Relaxed structures: Al8N7P

In Al8N7P, one N atom in 14 (site 1 of 7) was replaced by Si, As or Se. All runs used one cell of 32 atoms, in which the atoms and the lattice relaxed.

Al8N7P (Cm), relaxed in r2SCAN:
{"group": "Cm", "cell": {"a": 21.343, "b": 3.197, "c": 5.551, "beta": 105.04}, "sites": [["Al", "2a", 0.1134, 0, 0.4827], ["Al", "2a", 0.1188, 0.5, 0.9195], ["Al", "2a", 0.2504, 0, 0.916], ["Al", "2a", 0.2683, 0.5, 0.4381], ["Al", "2a", 0.3771, 0.5, 0.2018], ["Al", "2a", 0.3786, 0, 0.7185], ["Al", "2a", 0.4941, 0.5, 0.6603], ["Al", "2a", 0.4995, 0, 0.1648], ["N", "2a", 0.0224, 0, 0.3622], ["N", "2a", 0.0246, 0.5, 0.849], ["N", "2a", 0.1528, 0, 0.8213], ["N", "2a", 0.2839, 0.5, 0.1099], ["N", "2a", 0.288, 0, 0.6312], ["N", "2a", 0.4023, 0.5, 0.5671], ["N", "2a", 0.4071, 0, 0.0732], ["P", "2a", 0.1587, 0.5, 0.3245]]}

Al8N7P (Cm), relaxed in PBEsol:
{"group": "Cm", "cell": {"a": 21.348, "b": 3.201, "c": 5.558, "beta": 105.02}, "sites": [["Al", "2a", 0.1133, 0, 0.4829], ["Al", "2a", 0.1187, 0.5, 0.9189], ["Al", "2a", 0.2502, 0, 0.9163], ["Al", "2a", 0.2689, 0.5, 0.4389], ["Al", "2a", 0.3771, 0.5, 0.2013], ["Al", "2a", 0.3787, 0, 0.7191], ["Al", "2a", 0.4939, 0.5, 0.6598], ["Al", "2a", 0.4998, 0, 0.1649], ["N", "2a", 0.0222, 0, 0.3617], ["N", "2a", 0.0244, 0.5, 0.8484], ["N", "2a", 0.153, 0, 0.8221], ["N", "2a", 0.2839, 0.5, 0.1096], ["N", "2a", 0.2879, 0, 0.632], ["N", "2a", 0.4018, 0.5, 0.5663], ["N", "2a", 0.4073, 0, 0.0734], ["P", "2a", 0.159, 0.5, 0.3245]]}

Si substituting for N (site 1 of 7) in Al8N7P (Cm), 1 in 14, spin-polarized, relaxed in r2SCAN:
32
Lattice="-0.0783 6.4982 -0.0074 1.464 -3.261 -5.5137 -9.2497 -1.5061 -5.5716" pbc="T T T"
Al -8.024 -3.159 -10.157
N -6.175 -3.142 -9.669
N -6.281 0.128 -9.706
Al -5.84 -1.481 -8.7
Al -5.867 1.713 -8.637
N -3.993 -1.54 -8.105
N -4.004 1.675 -8.067
Al -8.655 -1.474 -7.42
Al -8.749 1.728 -7.426
N -6.83 -1.429 -6.964
N -6.931 1.738 -6.961
Al -4.324 -1.335 -6.281
Al -4.043 1.506 -6.206
Al -6.82 3.404 -5.926
Al -6.667 0.176 -5.819
P -2.126 -1.702 -5.495
P -1.875 1.542 -5.452
N -4.87 0.114 -5.268
Si -4.612 3.317 -5.089
Al 1.121 1.615 -4.614
Al -1.383 -0.104 -4.112
Al -1.479 3.231 -4.089
N 0.476 -0.045 -3.768
N 0.393 3.245 -3.787
Al -4.542 0.06 -3.274
Al -4.398 3.326 -2.878
N -2.555 -0.011 -2.66
N -2.473 3.242 -2.518
Al -2.094 1.579 -1.672
Al -2.051 4.904 -1.713
N -0.262 1.602 -1.074
N -0.224 4.899 -1.106

Si substituting for N (site 1 of 7) in Al8N7P (Cm), 1 in 14, spin-polarized, relaxed in PBEsol:
32
Lattice="-0.1025 6.5015 -0.007 1.4647 -3.2684 -5.5312 -9.1526 -1.4715 -5.5847" pbc="T T T"
N -6.199 0.163 -9.755
N -6.118 -3.125 -9.694
Al -5.778 -1.455 -8.795
Al -5.817 1.74 -8.671
N -3.958 -1.534 -8.171
N -3.972 1.679 -8.104
Al -8.519 -1.443 -7.424
Al -8.674 1.774 -7.443
N -6.653 -1.385 -6.966
N -6.846 1.79 -6.975
Al -4.545 -1.282 -6.401
Al -4.013 1.526 -6.234
Al -6.67 3.41 -5.897
Al -6.641 0.259 -5.815
P -2.227 -1.727 -5.519
P -1.846 1.505 -5.442
N -4.851 0.166 -5.265
Si -4.35 3.424 -5.123
Al 1.192 -1.665 -4.599
Al 1.088 1.613 -4.642
Al -1.367 -0.16 -4.108
Al -1.49 3.236 -4.095
N 0.505 -0.049 -3.754
N 0.386 3.237 -3.788
Al -4.492 0.072 -3.29
Al -4.376 3.328 -2.868
N -2.543 -0.017 -2.652
N -2.452 3.229 -2.492
Al -2.048 4.907 -1.709
Al -2.096 1.563 -1.641
N -0.238 1.594 -1.063
N -0.219 4.911 -1.107

As substituting for N (site 1 of 7) in Al8N7P (Cm), 1 in 14, relaxed in r2SCAN:
32
Lattice="-0.0001 6.498 0.0031 1.4691 -3.2517 -5.4846 -9.3791 -1.6269 -5.4946" pbc="T T T"
Al -8.132 -3.257 -10.062
N -6.259 -3.255 -9.56
N -6.388 0.002 -9.545
Al -5.917 -1.606 -8.529
Al -5.915 1.6 -8.519
N -4.013 -1.614 -7.99
N -4.006 1.599 -7.979
Al -8.787 -1.59 -7.331
Al -8.815 1.585 -7.339
N -6.987 -1.586 -6.853
N -7.01 1.583 -6.86
Al -4.094 -1.444 -6.125
Al -4.049 1.426 -6.112
Al -7.029 3.244 -5.822
Al -6.702 0.004 -5.735
P -1.933 -1.606 -5.462
P -1.881 1.613 -5.439
N -4.867 -0.002 -5.213
As -4.867 3.232 -5.108
Al 1.171 1.626 -4.549
Al -1.352 -0.017 -4.079
Al -1.412 3.269 -4.081
N 0.457 3.264 -3.762
N 0.498 -0.019 -3.745
Al -4.59 -0.005 -3.218
Al -4.448 3.246 -2.9
N -2.567 -0.007 -2.659
N -2.502 3.256 -2.573
Al -2.056 1.601 -1.723
Al -2.022 4.896 -1.716
N -0.245 1.613 -1.093
N -0.173 4.883 -1.083

Se substituting for N (site 1 of 7) in Al8N7P (Cm), 1 in 14, relaxed in r2SCAN:
32
Lattice="-0.0017 6.4965 0.0001 1.4602 -3.2487 -5.4667 -9.3947 -1.6217 -5.4982" pbc="T T T"
N -6.326 -3.246 -9.565
N -6.374 0.002 -9.543
Al -5.945 -1.628 -8.529
Al -5.952 1.632 -8.525
N -4.068 -1.668 -8.033
N -4.074 1.671 -8.03
Al -8.81 -1.589 -7.323
Al -8.829 1.592 -7.324
N -6.995 -1.597 -6.834
N -7.011 1.601 -6.834
Al -4.034 -1.323 -6.175
Al -4.018 1.322 -6.173
Al -7.042 3.249 -5.825
Al -6.733 0.004 -5.719
P -1.93 -1.626 -5.424
P -1.904 1.629 -5.42
N -4.926 0.004 -5.169
Se -4.813 3.245 -5.12
Al 1.216 -1.626 -4.559
Al 1.179 1.625 -4.533
Al -1.369 -0.006 -4.069
Al -1.378 3.257 -4.049
N 0.489 -0.008 -3.733
N 0.486 3.255 -3.737
Al -4.629 -0.001 -3.235
Al -4.484 3.253 -2.761
N -2.586 -0.005 -2.653
N -2.507 3.254 -2.579
Al -2.069 1.602 -1.728
Al -2.04 4.895 -1.723
N -0.249 1.613 -1.094
N -0.181 4.881 -1.077

Se substituting for N (site 1 of 7) in Al8N7P (Cm), 1 in 14, relaxed in PBEsol:
32
Lattice="-0.0024 6.5033 0.0012 1.4657 -3.2532 -5.4757 -9.3818 -1.6234 -5.4949" pbc="T T T"
N -6.308 -3.251 -9.569
N -6.362 0.001 -9.546
Al -5.932 -1.628 -8.538
Al -5.937 1.63 -8.53
N -4.052 -1.665 -8.036
N -4.054 1.663 -8.03
Al -8.789 -1.588 -7.328
Al -8.813 1.591 -7.329
N -6.969 -1.596 -6.834
N -6.989 1.6 -6.836
Al -4.054 -1.34 -6.173
Al -4.019 1.333 -6.166
Al -7.046 3.251 -5.826
Al -6.723 0.006 -5.716
P -1.936 -1.623 -5.444
P -1.893 1.631 -5.431
N -4.912 0.004 -5.16
Se -4.815 3.243 -5.102
Al 1.218 -1.629 -4.57
Al 1.174 1.626 -4.544
Al -1.365 -0.011 -4.071
Al -1.376 3.269 -4.054
N 0.498 -0.011 -3.742
N 0.493 3.26 -3.747
Al -4.608 -0.002 -3.223
N -2.596 -0.005 -2.657
Al -4.468 3.254 -2.748
N -2.508 3.258 -2.577
Al -2.065 1.602 -1.736
Al -2.027 4.902 -1.731
N -0.245 1.614 -1.096
N -0.166 4.886 -1.078
